EuTiGe2 (Cmmm)

The starting structure is that of LuMnGe2 (Cmmm), with Lu replaced by Eu, and Mn replaced by Ti.

VASP relaxed the atoms and the lattice in PBE+U, with PBE PAW potentials (Ti_pv, Ge_d, Eu), a 520 eV cutoff, Gaussian smearing of 0.1 eV, U = 6 eV on Eu f and 5×5×3 k-points along the computed cell's own vectors. The spins are collinear and spin–orbit coupling is left out, so no moment has an orbital part. An atom's moment is the part within a sphere round it, so the atoms' moments needn't add up to the cell's. In a test, a search of spin orders like the one below ended with antiparallel spins for three in four known antiferromagnets, and with parallel ones for seven in eight ferromagnets.

Computing times, on virtual CPUs of a shared Intel Xeon server
Method | k-points | Work | Runs | Total CPU time
PBE+U (VASP) | 5×5×3 | 1 cell of 24 atoms, relaxed | 6 | 79 h
A total includes any relaxation, mostly from another method's geometry, and further runs for band edges, spin states, other properties or references, whose cells and meshes can differ.

A machine-learned potential finds that the relaxed structure, once disturbed, distorts and gains about 6 meV per atom or more. The PBE+U formation energy is against the pure elements, each relaxed by the same method, and has no fitted corrections. In a test on known compounds, such values lay typically 0.05 eV per atom from measured enthalpies, and over 0.18 in one case of ten. It doesn't show whether the crystal is stable against other compounds.

The crystal is orthorhombic, Cmmm (No. 65), with a = 6.002 Å, b = 21.054 Å, c = 8.393 Å. These and the sites are of the conventional cell, and the computed one has 24 atoms.

Element | Site | Position | Spin moment in PBE+U (μB)
Ti | 8m | 1/4, 1/4, 0.2643 | −0.03
Ti | 4l | 0, 1/2, 0.2340 | −0.03
Ge | 4j | 0, 0.2072, 1/2 | −0.02
Ge | 8n | 0, 0.3553, 0.1503 | −0.01
Ge | 4g | 0.2153, 0, 0 | 0.00
Ge | 4h | 0.2371, 0, 1/2 | −0.02
Ge | 4i | 0, 0.2309, 0 | 0.01
Eu | 8n | 0, 0.0960, 0.2447 | 6.71
Eu | 4j | 0, 0.3661, 1/2 | 6.70

Property | Method and value
Net spin moment of the 24-atom cell | PBE+U gives 42.43 μB
Formation energy | PBE+U gives −0.445 eV/atom
Volume | PBE+U gives 22.10 Å³ per atom

In PBE+U the state given has parallel spins, and no gap or one of under 0.1 eV. Its spins started with sizes of 7 μB on Eu. The crystal was first relaxed from a start with parallel spins, and two other patterns of signs were then tried at that geometry. The first state is the one given. The nearest other had antiparallel spins that cancel, and lay within 1 meV per atom of Eu of it, above or below. So small a difference leaves the true order open. The relaxation kept the symmetry of the atoms and their starting spins. Any distortions of under 0.02 Å were then averaged out.